IrCu4Ag (P3m1)

IrCu4Ag was derived from IrCo4Ag (P3m1; itself made from Co by substitution) by replacing Co by Cu.

Structure relaxed by r2SCAN in our DFT code. Relaxed separately: the hybrid HSE06 (our DFT code), PBEsol (our DFT code) and the machine-learned potential MACE-MPA-0.

Computing times, on virtual CPUs of a shared AMD EPYC server
Method | k-points | One run
r2SCAN (our DFT code) | 17×17×3 | 77 s on 1 CPU
PBEsol (our DFT code) | 17×17×3 | 62 s on 1 CPU
TPSS (VASP) | 17×17×3 | not given
HSE06 (our DFT code) | 14×14×3 | 53 s on 8 CPUs
HISS (our DFT code) | 14×14×3 | 56 s on 8 CPUs
MACE-MPA-0 | n/a | under 1 s on 1 CPU
One run is the wall time to compute the 6-atom cell from scratch, at fixed geometry with those k-points, plus any analysis of its bands, orbitals and charges, which differs between methods.

r2SCAN: This metal's shear constants change too much with the k-mesh or smearing to give. HSE06 tends to make a metal's bands too wide and its moments too large, so a GGA is often nearer to measurement. The density of states is a broadened average over interpolated bands, and can be 20% or more from the value at the Fermi level itself.

{"space_group": "P3m1 (No. 156)", "abc_angstrom": [2.651, 2.651, 12.918], "angles": [90, 90, 120], "sites": [["Cu", "1b", 0.3333, 0.6667, 0.4354], ["Cu", "1c", 0.6667, 0.3333, 0.5903], ["Cu", "1b", 0.3333, 0.6667, 0.7461], ["Cu", "1c", 0.6667, 0.3333, 0.9011], ["Ag", "1c", 0.6667, 0.3333, 0.2602], ["Ir", "1b", 0.3333, 0.6667, 0.0668]]}

At 0 K, PBEsol finds no imaginary vibration at the zone centre. In r2SCAN it is unstable against its elements.

Formation energy (eV/atom): r2SCAN gives 0.146, HSE06 gives 0.134, PBEsol gives 0.146, MACE-MPA-0 gives 0.130
Volume per atom (Å³): r2SCAN gives 13.11, HSE06 gives 13.41, PBEsol gives 12.90, MACE-MPA-0 gives 13.60
Bulk modulus (GPa): r2SCAN gives 175, PBEsol gives 185, MACE-MPA-0 gives 143
Density of states at E_F (states/eV per atom): r2SCAN gives 0.51, HSE06 gives 0.37, PBEsol gives 0.53
Highest phonon at Γ (cm⁻¹): PBEsol gives 252, MACE-MPA-0 gives 226

It has no band gap in r2SCAN. It has none in HSE06 or HISS either. mBEEF in the program VASP has no result, as its relaxation didn't settle in 14 steps.